Ca4Au2Ge (R-3m)

The starting structure is a calculated one from the Alexandria database (agm006002299).

Our DFT code relaxed the cell in r2SCAN, with our DFT code's soft PAW datasets, plane waves to 500 eV, Gaussian smearing of 0.1 eV. A copy was also relaxed with PBEsol (our DFT code) and the machine-learned potential PET-OMat-S.

Computing times, on virtual CPUs of a shared Intel Xeon server
Method | k-points | One run
r2SCAN (our DFT code) | 9×9×9 | 2.8 min on 2 CPUs
r2SCAN (VASP) | 9×9×9 | not given
PBEsol (our DFT code) | 9×9×9 | 96 s on 2 CPUs
MGGAC (VASP) | 9×9×9 | not given
HSE06 (our DFT code) | 9×9×9 | 3.7 min on 16 CPUs
PET-OMat-S | n/a | under 1 s on 1 CPU
One run is the wall time to compute the 7-atom cell from scratch, at fixed geometry with those k-points, plus any analysis of its bands, orbitals and charges, which differs between methods.

The density of states is a broadened average over interpolated bands, and can be 20% or more from the value at the Fermi level itself.

The crystal is trigonal (R-3m). Its primitive cell in POSCAR format:
Ca4Au2Ge
1.0
-5.0675 0 0
2.5337 -4.3886 0
2.5337 1.4629 8.3806
Ca Ge Au
4 1 2
Direct
0.2485 0.1243 0.3728
0.7515 0.8757 0.6272
0.7489 0.3744 0.1233
0.2511 0.6256 0.8767
0 0 0
0.4925 0.2462 0.7387
0.5075 0.7538 0.2613

At 0 K, PBEsol finds no imaginary vibration at the zone centre.

Property | r2SCAN | PBEsol | PET-OMat-S
Formation energy (eV/atom) | −0.716 | −0.654 | −0.676
Volume per atom (Å³) | 26.63 | 25.80 | 27.27
Bulk modulus (GPa) | n/a | 43 | 39
Density of states at E_F (states/eV per atom) | 0.29 | 0.33 | n/a
Shear modulus (GPa) | n/a | 24 | 21
Debye temperature from elasticity (K) | n/a | 227 | 214
Highest phonon at Γ (cm⁻¹) | n/a | 203 | 198

It has no band gap in r2SCAN. It has none in HSE06 either.